Relaxed structures: InAlNSb

Shear strain was applied to InAlNSb between [0001] and [1-100]. The strain is the decrease of the right angle between them, in hundredths of a radian. Indices refer to the conventional cell of the ordered crystal (R3m). Only the atoms relaxed in the strained cells.

InAlNSb (R3m), +1.5% shear strain between [0001] and [1-100], relaxed in PBE (VASP):
{"group": "Cm", "cell": {"a": 6.833, "b": 3.945, "c": 6.962, "beta": 108.24}, "sites": [["Al", "2a", 0.4747, 0, 0.4273], ["In", "2a", 0.0211, 0, 0.0562], ["N", "2a", 0.3833, 0, 0.1449], ["Sb", "2a", 0.3708, 0.5, 0.6216]]}

InAlNSb (R3m), +3% shear strain between [0001] and [1-100], relaxed in PBE (VASP):
{"group": "Cm", "cell": {"a": 6.833, "b": 3.945, "c": 6.93, "beta": 107.46}, "sites": [["Al", "2a", 0.4736, 0, 0.4273], ["In", "2a", 0.0236, 0, 0.0561], ["N", "2a", 0.3851, 0, 0.1448], ["Sb", "2a", 0.3677, 0.5, 0.6217]]}

InAlNSb (R3m), +4.5% shear strain between [0001] and [1-100], relaxed in PBE (VASP) (doubtful):
{"group": "Cm", "cell": {"a": 6.834, "b": 3.945, "c": 6.898, "beta": 106.69}, "sites": [["Al", "2a", 0.4726, 0, 0.4273], ["In", "2a", 0.0259, 0, 0.056], ["N", "2a", 0.3868, 0, 0.1447], ["Sb", "2a", 0.3647, 0.5, 0.622]]}
